W2CrMoO12 (Cm)

W2CrMoO12 was modelled from WMoO6 (Pm; itself made from MoO3 by substitution) by replacing 50% of the Mo by Cr in an ordered pattern.

rVV10: plane-wave DFT, gave the structure
r2SCAN+rVV10: meta-GGA DFT, relaxed for itself

Computing times, on virtual CPUs of a shared Intel Xeon (Granite Rapids) server
Method | k-points | One run
rVV10 | 5×5×4 | 1.8 min on 2 CPUs
r2SCAN+rVV10 | 5×5×4 | 2.4 min on 1 CPU
One run is the wall time to compute the 16-atom cell from scratch, at fixed geometry with those k-points, plus any analysis of its bands, orbitals and charges, which differs between methods.

The properties listed below are for a state with no moment on Cr. Spin-orbit coupling is left out of the properties listed below, though the crystal holds W. The geometry comes from the rVV10 functional, which tends to make lattice constants too large, by up to about 3%.

The crystal is monoclinic (Cm). Its primitive cell in POSCAR format:
W2CrMoO12
1.0
3.8744 3.6729 -0.0014
3.8744 -3.6729 -0.0014
-2.2294 0 -7.1113
O Cr Mo W
12 1 1 2
Direct
0.5423 0.0423 0.6876
0.0502 0.5502 0.6657
0.7078 0.7159 0.3259
0.2159 0.2078 0.3259
0.0517 0.0313 0.6368
0.5313 0.5517 0.6368
0.2043 0.7043 0.3494
0.7204 0.2204 0.3844
0.3438 0.8438 0.9325
0.8747 0.3747 0.9459
0.8694 0.9063 0.0514
0.4063 0.3694 0.0514
0.2704 0.7704 0.7125
0.7733 0.2733 0.711
0.9679 0.9701 0.2915
0.4701 0.4679 0.2915

Property | rVV10 | r2SCAN+rVV10
Band gap (eV) | 1.17 | 1.50
Formation energy (eV/atom) | −2.067 | −2.034
Volume per atom (Å³) | 12.65 | 12.04
Bulk modulus (GPa) | 59 | n/a
Shear modulus (GPa) | 42 | n/a

In rVV10 the gap is direct in this ordered cell; the valence edge is mainly O p; the conduction edge is mainly Cr d and O p.

At 0 K, rVV10 finds no imaginary vibration at the zone centre.